Relaxed structures: In3GaAlSb5

A uniaxial stress strained In3GaAlSb5 along [100]. Positive strain is tensile. Indices refer to the conventional cell of the ordered crystal (Cm). The atoms and the rest of the lattice relaxed, so that the only stress is the imposed one.

In3GaAlSb5 (Cm), +0.5% uniaxial strain along [100], relaxed in PBE (VASP):
10
Lattice="0.0004 -4.5681 -0.0013 -7.6254 2.285 0.0042 -2.0756 -2.2813 -9.7376" pbc="T T T"
Sb -6.875 -4.564 -9.075
Ga -6.238 -2.281 -7.713
Sb -3.557 -2.282 -7.355
In -2.764 -4.566 -5.843
Sb -7.544 -2.281 -5.336
Al -6.921 0.003 -3.958
Sb -4.277 0.002 -3.408
In -3.493 -2.283 -1.892
Sb -0.637 -2.285 -1.617
In -7.585 -2.285 -0.041

In3GaAlSb5 (Cm), +1% uniaxial strain along [100], relaxed in PBE (VASP):
10
Lattice="0.0003 -4.5653 -0.0012 -7.6633 2.2835 0.0076 -2.0815 -2.2799 -9.7216" pbc="T T T"
Sb -6.907 -4.562 -9.06
Ga -6.263 -2.28 -7.697
Sb -3.575 -2.28 -7.342
In -2.772 -4.563 -5.832
Sb -7.582 -2.28 -5.325
Al -6.952 0.003 -3.947
Sb -4.299 0.002 -3.403
In -3.506 -2.281 -1.888
Sb -0.643 -2.284 -1.614
In -7.62 -2.284 -0.035

In3GaAlSb5 (Cm), +1.5% uniaxial strain along [100], relaxed in PBE (VASP):
10
Lattice="0.0003 -4.5626 -0.0012 -7.7012 2.2822 0.0113 -2.0872 -2.2785 -9.706" pbc="T T T"
Sb -6.939 -4.559 -9.045
Ga -6.288 -2.279 -7.682
Sb -3.592 -2.279 -7.33
In -2.78 -4.56 -5.821
Sb -7.619 -2.278 -5.313
Al -6.982 0.003 -3.935
Sb -4.321 0.002 -3.398
In -3.519 -2.28 -1.884
Sb -0.648 -2.282 -1.612
In -7.656 -2.282 -0.029

In3GaAlSb5 (Cm), +1.5% uniaxial strain along [100], other dimensions held, relaxed in PBE (VASP):
10
Lattice="0.0004 -4.5715 -0.001 -7.7013 2.2868 0.003 -2.0977 -2.2825 -9.7473" pbc="T T T"
Sb -6.948 -4.568 -9.089
Ga -6.297 -2.283 -7.72
Sb -3.598 -2.283 -7.363
In -2.788 -4.569 -5.848
Sb -7.624 -2.282 -5.342
Al -6.987 0.003 -3.959
Sb -4.324 0.002 -3.415
In -3.523 -2.284 -1.897
Sb -0.649 -2.286 -1.618
In -7.657 -2.286 -0.039
